Relaxed structures: CrCuAl

In CrCuAl, one Al atom in 8 was replaced by Zn, Ga or Cd. All runs used one cell of 24 atoms, in which the atoms and the lattice relaxed.

CrCuAl (P4/nmm), relaxed in BEEF-vdW (VASP):
{"group": "P4/nmm", "origin": 2, "cell": {"a": 2.973, "c": 8.633}, "sites": [["Al", "2c", 0.25, 0.25, 0.752], ["Cr", "2c", 0.25, 0.25, 0.0674], ["Cu", "2c", 0.25, 0.25, 0.4136]]}

CrCuAl (P4/nmm), relaxed in r2SCAN+SOC (our DFT code):
{"group": "P4/nmm", "origin": 2, "cell": {"a": 2.944, "c": 8.506}, "sites": [["Al", "2c", 0.25, 0.25, 0.7481], ["Cr", "2c", 0.25, 0.25, 0.0672], ["Cu", "2c", 0.25, 0.25, 0.416]]}

CrCuAl (P4/nmm), relaxed in HISS (our DFT code):
{"group": "P4/nmm", "origin": 2, "cell": {"a": 2.911, "c": 8.689}, "sites": [["Al", "2c", 0.25, 0.25, 0.7547], ["Cr", "2c", 0.25, 0.25, 0.0655], ["Cu", "2c", 0.25, 0.25, 0.4138]]}

CrCuAl (P4/nmm), relaxed in HSE06 (our DFT code):
{"group": "P4/nmm", "origin": 2, "cell": {"a": 2.928, "c": 8.647}, "sites": [["Al", "2c", 0.25, 0.25, 0.7534], ["Cr", "2c", 0.25, 0.25, 0.0658], ["Cu", "2c", 0.25, 0.25, 0.4138]]}

Zn substituting for Al in CrCuAl (P4/nmm), 1 in 8, relaxed in r2SCAN (our DFT code):
{"group": "I4mm", "cell": {"a": 5.881, "c": 17.047}, "sites": [["Al", "2a", 0, 0, 0.8733], ["Al", "4b", 0, 0.5, 0.3739], ["Al", "8c", 0.2493, 0.2493, 0.6259], ["Cr", "2a", 0, 0, 0.0332], ["Cr", "2a", 0, 0, 0.5336], ["Cr", "4b", 0, 0.5, 0.0333], ["Cr", "8c", 0.2497, 0.2497, 0.9669], ["Cu", "2a", 0, 0, 0.2059], ["Cu", "2a", 0, 0, 0.7094], ["Cu", "4b", 0, 0.5, 0.208], ["Cu", "8c", 0.2471, 0.2471, 0.292], ["Zn", "2a", 0, 0, 0.3749]]}

Zn substituting for Al in CrCuAl (P4/nmm), 1 in 8, relaxed in PBEsol (our DFT code):
{"group": "I4mm", "cell": {"a": 5.875, "c": 16.923}, "sites": [["Al", "2a", 0, 0, 0.8732], ["Al", "4b", 0, 0.5, 0.3738], ["Al", "8c", 0.2491, 0.2491, 0.6259], ["Cr", "2a", 0, 0, 0.0331], ["Cr", "2a", 0, 0, 0.5333], ["Cr", "4b", 0, 0.5, 0.0331], ["Cr", "8c", 0.2496, 0.2496, 0.967], ["Cu", "2a", 0, 0, 0.2057], ["Cu", "2a", 0, 0, 0.7096], ["Cu", "4b", 0, 0.5, 0.208], ["Cu", "8c", 0.2467, 0.2467, 0.2922], ["Zn", "2a", 0, 0, 0.3749]]}

Zn substituting for Al in CrCuAl (P4/nmm), 1 in 8, relaxed in BEEF-vdW (VASP):
{"group": "I4mm", "cell": {"a": 5.943, "c": 17.309}, "sites": [["Al", "2a", 0, 0, 0.8757], ["Al", "4b", 0, 0.5, 0.3759], ["Al", "8c", 0.2495, 0.2495, 0.624], ["Cr", "2a", 0, 0, 0.0335], ["Cr", "2a", 0, 0, 0.5338], ["Cr", "4b", 0, 0.5, 0.0334], ["Cr", "8c", 0.2495, 0.2495, 0.9671], ["Cu", "2a", 0, 0, 0.2052], ["Cu", "2a", 0, 0, 0.7074], ["Cu", "4b", 0, 0.5, 0.2067], ["Cu", "8c", 0.249, 0.249, 0.293], ["Zn", "2a", 0, 0, 0.3761]]}

Zn substituting for Al in CrCuAl (P4/nmm), 1 in 8, relaxed in r2SCAN+SOC (our DFT code):
{"group": "I4mm", "cell": {"a": 5.88, "c": 17.053}, "sites": [["Al", "2a", 0, 0, 0.8732], ["Al", "4b", 0, 0.5, 0.3738], ["Al", "8c", 0.2493, 0.2493, 0.6259], ["Cr", "2a", 0, 0, 0.0331], ["Cr", "2a", 0, 0, 0.5337], ["Cr", "4b", 0, 0.5, 0.0332], ["Cr", "8c", 0.2497, 0.2497, 0.9669], ["Cu", "2a", 0, 0, 0.2059], ["Cu", "2a", 0, 0, 0.7095], ["Cu", "4b", 0, 0.5, 0.2081], ["Cu", "8c", 0.247, 0.247, 0.292], ["Zn", "2a", 0, 0, 0.3748]]}

Zn substituting for Al in CrCuAl (P4/nmm), 1 in 8, relaxed in HISS (our DFT code):
{"group": "I4mm", "cell": {"a": 5.813, "c": 17.468}, "sites": [["Al", "2a", 0, 0, 0.8773], ["Al", "4b", 0, 0.5, 0.3776], ["Al", "8c", 0.2499, 0.2499, 0.6224], ["Cr", "2a", 0, 0, 0.0325], ["Cr", "2a", 0, 0, 0.533], ["Cr", "4b", 0, 0.5, 0.0325], ["Cr", "8c", 0.2497, 0.2497, 0.9678], ["Cu", "2a", 0, 0, 0.2053], ["Cu", "2a", 0, 0, 0.7073], ["Cu", "4b", 0, 0.5, 0.2066], ["Cu", "8c", 0.2487, 0.2487, 0.2932], ["Zn", "2a", 0, 0, 0.3776]]}

Zn substituting for Al in CrCuAl (P4/nmm), 1 in 8, relaxed in HSE06 (our DFT code):
{"group": "I4mm", "cell": {"a": 5.847, "c": 17.392}, "sites": [["Al", "2a", 0, 0, 0.8768], ["Al", "4b", 0, 0.5, 0.377], ["Al", "8c", 0.2498, 0.2498, 0.623], ["Cr", "2a", 0, 0, 0.0327], ["Cr", "2a", 0, 0, 0.5331], ["Cr", "4b", 0, 0.5, 0.0327], ["Cr", "8c", 0.2497, 0.2497, 0.9677], ["Cu", "2a", 0, 0, 0.2054], ["Cu", "2a", 0, 0, 0.7074], ["Cu", "4b", 0, 0.5, 0.2067], ["Cu", "8c", 0.2488, 0.2488, 0.2931], ["Zn", "2a", 0, 0, 0.3769]]}

Ga substituting for Al in CrCuAl (P4/nmm), 1 in 8, relaxed in r2SCAN (our DFT code):
{"group": "I4mm", "cell": {"a": 5.89, "c": 17.004}, "sites": [["Al", "2a", 0, 0, 0.8736], ["Al", "4b", 0, 0.5, 0.374], ["Al", "8c", 0.2494, 0.2494, 0.6259], ["Cr", "2a", 0, 0, 0.0334], ["Cr", "2a", 0, 0, 0.5338], ["Cr", "4b", 0, 0.5, 0.0336], ["Cr", "8c", 0.2498, 0.2498, 0.9664], ["Cu", "2a", 0, 0, 0.2061], ["Cu", "2a", 0, 0, 0.709], ["Cu", "4b", 0, 0.5, 0.2081], ["Cu", "8c", 0.248, 0.248, 0.2919], ["Ga", "2a", 0, 0, 0.3758]]}

Ga substituting for Al in CrCuAl (P4/nmm), 1 in 8, relaxed in PBEsol (our DFT code):
{"group": "I4mm", "cell": {"a": 5.883, "c": 16.887}, "sites": [["Al", "2a", 0, 0, 0.8735], ["Al", "4b", 0, 0.5, 0.3739], ["Al", "8c", 0.2492, 0.2492, 0.6259], ["Cr", "2a", 0, 0, 0.0333], ["Cr", "2a", 0, 0, 0.5337], ["Cr", "4b", 0, 0.5, 0.0335], ["Cr", "8c", 0.2497, 0.2497, 0.9664], ["Cu", "2a", 0, 0, 0.2059], ["Cu", "2a", 0, 0, 0.7091], ["Cu", "4b", 0, 0.5, 0.208], ["Cu", "8c", 0.2476, 0.2476, 0.2921], ["Ga", "2a", 0, 0, 0.3759]]}

Ga substituting for Al in CrCuAl (P4/nmm), 1 in 8, relaxed in BEEF-vdW (VASP):
{"group": "I4mm", "cell": {"a": 5.95, "c": 17.263}, "sites": [["Al", "2a", 0, 0, 0.8758], ["Al", "4b", 0, 0.5, 0.3759], ["Al", "8c", 0.2495, 0.2495, 0.624], ["Cr", "2a", 0, 0, 0.0337], ["Cr", "2a", 0, 0, 0.5341], ["Cr", "4b", 0, 0.5, 0.0338], ["Cr", "8c", 0.2497, 0.2497, 0.9664], ["Cu", "2a", 0, 0, 0.2052], ["Cu", "2a", 0, 0, 0.7073], ["Cu", "4b", 0, 0.5, 0.2068], ["Cu", "8c", 0.2491, 0.2491, 0.293], ["Ga", "2a", 0, 0, 0.3776]]}

Ga substituting for Al in CrCuAl (P4/nmm), 1 in 8, relaxed in r2SCAN+SOC (our DFT code):
{"group": "I4mm", "cell": {"a": 5.889, "c": 17.012}, "sites": [["Al", "2a", 0, 0, 0.8737], ["Al", "4b", 0, 0.5, 0.3741], ["Al", "8c", 0.2494, 0.2494, 0.6258], ["Cr", "2a", 0, 0, 0.0334], ["Cr", "2a", 0, 0, 0.5339], ["Cr", "4b", 0, 0.5, 0.0336], ["Cr", "8c", 0.2498, 0.2498, 0.9664], ["Cu", "2a", 0, 0, 0.2061], ["Cu", "2a", 0, 0, 0.709], ["Cu", "4b", 0, 0.5, 0.2081], ["Cu", "8c", 0.248, 0.248, 0.2919], ["Ga", "2a", 0, 0, 0.376]]}

Ga substituting for Al in CrCuAl (P4/nmm), 1 in 8, relaxed in HISS (our DFT code):
{"group": "I4mm", "cell": {"a": 5.824, "c": 17.381}, "sites": [["Al", "2a", 0, 0, 0.8771], ["Al", "4b", 0, 0.5, 0.3774], ["Al", "8c", 0.2498, 0.2498, 0.6226], ["Cr", "2a", 0, 0, 0.0325], ["Cr", "2a", 0, 0, 0.5329], ["Cr", "4b", 0, 0.5, 0.0327], ["Cr", "8c", 0.2499, 0.2499, 0.9673], ["Cu", "2a", 0, 0, 0.2053], ["Cu", "2a", 0, 0, 0.7075], ["Cu", "4b", 0, 0.5, 0.2069], ["Cu", "8c", 0.2484, 0.2484, 0.2931], ["Ga", "2a", 0, 0, 0.3787]]}

Ga substituting for Al in CrCuAl (P4/nmm), 1 in 8, relaxed in HSE06 (our DFT code):
{"group": "I4mm", "cell": {"a": 5.856, "c": 17.314}, "sites": [["Al", "2a", 0, 0, 0.8766], ["Al", "4b", 0, 0.5, 0.3768], ["Al", "8c", 0.2496, 0.2496, 0.6233], ["Cr", "2a", 0, 0, 0.0328], ["Cr", "2a", 0, 0, 0.5332], ["Cr", "4b", 0, 0.5, 0.033], ["Cr", "8c", 0.2499, 0.2499, 0.9673], ["Cu", "2a", 0, 0, 0.2053], ["Cu", "2a", 0, 0, 0.7074], ["Cu", "4b", 0, 0.5, 0.2069], ["Cu", "8c", 0.2488, 0.2488, 0.2929], ["Ga", "2a", 0, 0, 0.378]]}

Cd substituting for Al in CrCuAl (P4/nmm), 1 in 8, relaxed in r2SCAN (our DFT code):
{"group": "I4mm", "cell": {"a": 5.912, "c": 17.231}, "sites": [["Al", "2a", 0, 0, 0.8781], ["Al", "4b", 0, 0.5, 0.3747], ["Al", "8c", 0.2493, 0.2493, 0.1261], ["Cd", "2a", 0, 0, 0.3687], ["Cr", "2a", 0, 0, 0.0351], ["Cr", "2a", 0, 0, 0.5353], ["Cr", "4b", 0, 0.5, 0.0345], ["Cr", "8c", 0.2484, 0.2484, 0.9697], ["Cu", "2a", 0, 0, 0.2072], ["Cu", "2a", 0, 0, 0.7026], ["Cu", "4b", 0, 0.5, 0.2075], ["Cu", "8c", 0.2364, 0.2364, 0.7892]]}

Cd substituting for Al in CrCuAl (P4/nmm), 1 in 8, relaxed in PBEsol (our DFT code):
{"group": "I4mm", "cell": {"a": 5.903, "c": 17.104}, "sites": [["Al", "2a", 0, 0, 0.8781], ["Al", "4b", 0, 0.5, 0.3745], ["Al", "8c", 0.2492, 0.2492, 0.1262], ["Cd", "2a", 0, 0, 0.3688], ["Cr", "2a", 0, 0, 0.0351], ["Cr", "2a", 0, 0, 0.5351], ["Cr", "4b", 0, 0.5, 0.0343], ["Cr", "8c", 0.2484, 0.2484, 0.9698], ["Cu", "2a", 0, 0, 0.2075], ["Cu", "2a", 0, 0, 0.7023], ["Cu", "4b", 0, 0.5, 0.2074], ["Cu", "8c", 0.2363, 0.2363, 0.7892]]}

Cd substituting for Al in CrCuAl (P4/nmm), 1 in 8, relaxed in BEEF-vdW (VASP):
{"group": "I4mm", "cell": {"a": 5.975, "c": 17.508}, "sites": [["Al", "2a", 0, 0, 0.8808], ["Al", "4b", 0, 0.5, 0.3769], ["Al", "8c", 0.2489, 0.2489, 0.1242], ["Cd", "2a", 0, 0, 0.3694], ["Cr", "2a", 0, 0, 0.0356], ["Cr", "2a", 0, 0, 0.5356], ["Cr", "4b", 0, 0.5, 0.0348], ["Cr", "8c", 0.2484, 0.2484, 0.97], ["Cu", "2a", 0, 0, 0.2065], ["Cu", "2a", 0, 0, 0.7003], ["Cu", "4b", 0, 0.5, 0.206], ["Cu", "8c", 0.2339, 0.2339, 0.7899]]}

Cd substituting for Al in CrCuAl (P4/nmm), 1 in 8, relaxed in r2SCAN+SOC (our DFT code):
{"group": "I4mm", "cell": {"a": 5.911, "c": 17.232}, "sites": [["Al", "2a", 0, 0, 0.878], ["Al", "4b", 0, 0.5, 0.3746], ["Al", "8c", 0.2493, 0.2493, 0.1261], ["Cd", "2a", 0, 0, 0.3687], ["Cr", "2a", 0, 0, 0.035], ["Cr", "2a", 0, 0, 0.5354], ["Cr", "4b", 0, 0.5, 0.0345], ["Cr", "8c", 0.2484, 0.2484, 0.9697], ["Cu", "2a", 0, 0, 0.2072], ["Cu", "2a", 0, 0, 0.7027], ["Cu", "4b", 0, 0.5, 0.2075], ["Cu", "8c", 0.2365, 0.2365, 0.7892]]}

Cd substituting for Al in CrCuAl (P4/nmm), 1 in 8, relaxed in HISS (our DFT code):
{"group": "I4mm", "cell": {"a": 5.845, "c": 17.64}, "sites": [["Al", "2a", 0, 0, 0.8814], ["Al", "4b", 0, 0.5, 0.3788], ["Al", "8c", 0.2495, 0.2495, 0.1226], ["Cd", "2a", 0, 0, 0.3709], ["Cr", "2a", 0, 0, 0.0344], ["Cr", "2a", 0, 0, 0.5345], ["Cr", "4b", 0, 0.5, 0.0338], ["Cr", "8c", 0.2485, 0.2485, 0.9702], ["Cu", "2a", 0, 0, 0.2068], ["Cu", "2a", 0, 0, 0.7017], ["Cu", "4b", 0, 0.5, 0.2059], ["Cu", "8c", 0.2362, 0.2362, 0.7905]]}

Cd substituting for Al in CrCuAl (P4/nmm), 1 in 8, relaxed in HSE06 (our DFT code):
{"group": "I4mm", "cell": {"a": 5.877, "c": 17.568}, "sites": [["Al", "2a", 0, 0, 0.8811], ["Al", "4b", 0, 0.5, 0.3781], ["Al", "8c", 0.2493, 0.2493, 0.1232], ["Cd", "2a", 0, 0, 0.3702], ["Cr", "2a", 0, 0, 0.0346], ["Cr", "2a", 0, 0, 0.5347], ["Cr", "4b", 0, 0.5, 0.034], ["Cr", "8c", 0.2486, 0.2486, 0.9702], ["Cu", "2a", 0, 0, 0.2069], ["Cu", "2a", 0, 0, 0.7014], ["Cu", "4b", 0, 0.5, 0.206], ["Cu", "8c", 0.2357, 0.2357, 0.7903]]}
